Relaxed structures: KAlZr2O6

In KAlZr2O6, every Zr atom was replaced by Ti or Hf. Each began in the structure of KAlZr2O6, and the atoms and the lattice relaxed within its symmetry.

KAlZr2O6 (Amm2), unstable to distortion according to a learned potential, relaxed in LDA (VASP):
{"group": "Amm2", "cell": {"a": 7.222, "b": 5.645, "c": 8.55}, "sites": [["Al", "2b", 0.5, 0, 0.8075], ["K", "2a", 0, 0, 0.8425], ["O", "2a", 0, 0, 0.5227], ["O", "2b", 0.5, 0, 0.5972], ["O", "8f", 0.3163, 0.2251, 0.8402], ["Zr", "4c", 0.2696, 0, 0.4635]]}

KAlTi2O6 (Amm2), relaxed in LDA (VASP):
{"group": "Amm2", "cell": {"a": 6.808, "b": 5.438, "c": 8.342}, "sites": [["Al", "2b", 0.5, 0, 0.8048], ["K", "2a", 0, 0, 0.8536], ["O", "2a", 0, 0, 0.5165], ["O", "2b", 0.5, 0, 0.5888], ["O", "8f", 0.3119, 0.2367, 0.8438], ["Ti", "4c", 0.2681, 0, 0.4594]]}

KAlHf2O6 (Amm2), unstable to distortion according to a learned potential, relaxed in PBEsol (Quantum ESPRESSO):
{"group": "Amm2", "cell": {"a": 7.206, "b": 5.669, "c": 8.687}, "sites": [["Al", "2b", 0.5, 0, 0.8076], ["Hf", "4c", 0.2704, 0, 0.4631], ["K", "2a", 0, 0, 0.8424], ["O", "2a", 0, 0, 0.5198], ["O", "2b", 0.5, 0, 0.5971], ["O", "8f", 0.3156, 0.2271, 0.8412]]}

KAlHf2O6 (Amm2), unstable to distortion according to a learned potential, relaxed in LDA (VASP):
{"group": "Amm2", "cell": {"a": 7.158, "b": 5.608, "c": 8.479}, "sites": [["Al", "2b", 0.5, 0, 0.8082], ["Hf", "4c", 0.2695, 0, 0.4641], ["K", "2a", 0, 0, 0.8454], ["O", "2a", 0, 0, 0.5221], ["O", "2b", 0.5, 0, 0.5958], ["O", "8f", 0.315, 0.2269, 0.8395]]}

KAlHf2O6 (Amm2), unstable to distortion according to a learned potential, relaxed in r2SCAN (VASP):
{"group": "Amm2", "cell": {"a": 7.23, "b": 5.664, "c": 8.53}, "sites": [["Al", "2b", 0.5, 0, 0.8074], ["Hf", "4c", 0.27, 0, 0.4627], ["K", "2a", 0, 0, 0.8512], ["O", "2a", 0, 0, 0.5184], ["O", "2b", 0.5, 0, 0.5954], ["O", "8f", 0.3165, 0.227, 0.84]]}

KAlTi2O6 (Amm2), held on the lattice of KAlZr2O6, relaxed in PBEsol (Quantum ESPRESSO):
{"group": "Amm2", "cell": {"a": 7.247, "b": 5.679, "c": 8.749}, "sites": [["Al", "2b", 0.5, 0, 0.8035], ["K", "2a", 0, 0, 0.8477], ["O", "2a", 0, 0, 0.4938], ["O", "2b", 0.5, 0, 0.5903], ["O", "8f", 0.3197, 0.238, 0.8527], ["Ti", "4c", 0.2711, 0, 0.4559]]}

KAlTi2O6 (Amm2), held on the lattice of KAlZr2O6, relaxed in LDA (VASP):
{"group": "Amm2", "cell": {"a": 7.222, "b": 5.646, "c": 8.55}, "sites": [["Al", "2b", 0.5, 0, 0.8046], ["K", "2a", 0, 0, 0.8473], ["O", "2a", 0, 0, 0.4951], ["O", "2b", 0.5, 0, 0.589], ["O", "8f", 0.3197, 0.2367, 0.852], ["Ti", "4c", 0.2706, 0, 0.4568]]}

KAlTi2O6 (Amm2), held on the lattice of KAlZr2O6, relaxed in r2SCAN (VASP):
{"group": "Amm2", "cell": {"a": 7.307, "b": 5.697, "c": 8.628}, "sites": [["Al", "2b", 0.5, 0, 0.8046], ["K", "2a", 0, 0, 0.8504], ["O", "2a", 0, 0, 0.4936], ["O", "2b", 0.5, 0, 0.5905], ["O", "8f", 0.3207, 0.2365, 0.8518], ["Ti", "4c", 0.2714, 0, 0.4557]]}
